Relaxed structures: CuAl3

Films of CuAl3 with (010) faces were cut to different thicknesses. Each has the bulk's composition, and bare surfaces. Indices refer to the conventional cell of the ordered crystal (C2/m). On the cubic axes of the simpler crystal in which Al and Cu aren't told apart, (010) is of the type {110}. The in-plane lattice was held at the bulk's, and all atoms relaxed.

CuAl3 (C2/m), relaxed in PBEsol (Quantum ESPRESSO):
{"group": "C2/m", "cell": {"a": 9.008, "b": 2.787, "c": 4.772, "beta": 101.57}, "sites": [["Al", "2d", 0, 0.5, 0.5], ["Al", "4i", 0.2397, 0.5, 0.2405], ["Cu", "2a", 0, 0, 0]]}
